Computed properties of Sc2In2AlGa3O12 (R3)

This crystal was built from ScInAl2O6 (R3; itself made from In2O3 by substitution) by replacing 75% of the Al by Ga in an ordered pattern.

Structure relaxed by PBE in the program Quantum ESPRESSO. Relaxed separately: the machine-learned potential SevenNet-0.

Computing times, on virtual CPUs of a shared server
Method | k-points | One run
PBE (Quantum ESPRESSO) | 5×5×5 | 3.7 min on 8 CPUs
revTPSS (VASP) | 5×5×5 | not given
SevenNet-0 | n/a | under 1 s on 1 CPU
One run is the wall time to compute the 20-atom cell from scratch, at fixed geometry with those k-points, plus any analysis of its bands, orbitals and charges, which differs between methods.

In PBE, the valence edge lies off the points of symmetry and was only roughly located, which at times puts the hole mass 10% or more off.

The crystal is trigonal, R3 (No. 146, hexagonal axes), with a = 5.240 Å, c = 27.748 Å. Its sites are O 9b (0.0359, 0.3066, 0.1271), 9b (0.0229, 0.3903, 0.2918), 9b (0.0174, 0.6406, 0.0436), 9b (0.3384, 0.2962, 0.2091); Ga 3a (0, 0, 0.6776), 3a (0, 0, 0.9261), 3a (0, 0, 0.4278); Al 3a (0, 0, 0.1767); Sc 3a (0, 0, 0.5690), 3a (0, 0, 0.0704); In 3a (0, 0, 0.8193), 3a (0, 0, 0.3185). Sc has 6 O at 2.07 to 2.19 Å; Al has 6 O at 1.90 to 2.05 Å; In has 6 O at 2.12 to 2.27 Å.

Property | Method and value
Band gap (eV) | PBE gives 2.82
Formation energy (eV/atom) | PBE gives −2.273, SevenNet-0 gives −2.327
Volume per atom (Å³) | PBE gives 11.00, SevenNet-0 gives 11.05
Bulk modulus (GPa) | SevenNet-0 gives 163
Harmonic-mean electron mass (m_e) | PBE gives 0.304
Harmonic-mean hole mass (m_e) | PBE gives 4.86

In PBE the gap is nearly direct in this ordered cell; the valence edge is mainly O p.

At 0 K, SevenNet-0 finds no imaginary vibration in a supercell of 80 atoms. Its PBE energy of mixing from ScInAl2O6 and ScInGa2O6 in the R3 structure is +5 meV/atom.